Computed properties of CsSnTeS2 (P1)

This crystal was built from CsSnS3 (P-1) by replacing 33.3% of the S by Te in an ordered pattern.

How was it computed?
Structure relaxed by PBEsol in a DFT program. Also run on that structure: the hybrid HSE06. Relaxed separately: the machine-learned potential PET-OMat-S.

Computing times, on virtual CPUs of a shared AMD EPYC server
Method | k-points | One run
PBEsol | 4×4×4 | 2.2 min on 1 CPU
r2SCAN | 4×4×4 | 95 s on 1 CPU
HSE06 | 3×2×2 | 94 s on 1 CPU
PET-OMat-S | n/a | under 1 s on 1 CPU
One run is the wall time to compute the 10-atom cell from scratch, at fixed geometry with those k-points, plus any analysis of its bands, orbitals and charges, which differs between methods.

Spin-orbit coupling is left out of the properties listed below, though the crystal holds Te. The formation energy's elemental references include the S8 molecule.

Where are the atoms?
The crystal is triclinic (P1). Its primitive cell in extended XYZ format, in Å:
10
Lattice="7.0829 0.4766 0.1241 -1.8844 7.2432 0.1544 -3.3685 -2.4577 6.6585" pbc="T T T"
S -2.212 2.897 4.108
S 3.795 2.406 2.709
S 2.477 0.744 5.395
S 2.797 5.525 0.316
Te -0.593 4.736 1.69
Te -0.892 -0.764 6.228
Sn -2.487 1.48 6.15
Sn 4.357 3.705 0.626
Cs 0.234 0.942 2.691
Cs 1.675 4.639 4.771

What does the calculation predict?
Property | PBEsol | HSE06 | PET-OMat-S
Band gap (eV) | 1.14 | 1.99 | n/a
Formation energy (eV/atom) | −0.624 | n/a | −0.618
Volume per atom (Å³) | 35.36 | n/a | 38.90
Bulk modulus (GPa) | 14 | n/a | 12
Harmonic-mean electron mass (m_e) | 0.733 | n/a | n/a

In PBEsol the valence edge is mainly S p and Te p; the conduction edge is mainly Sn s, S p and Te p.

What is known of its stability?
At 0 K, PBEsol finds no imaginary vibration at the zone centre. Its PBEsol energy of mixing from CsSnS3 and CsSnTe3 in the P-1 structure is +39 meV/atom.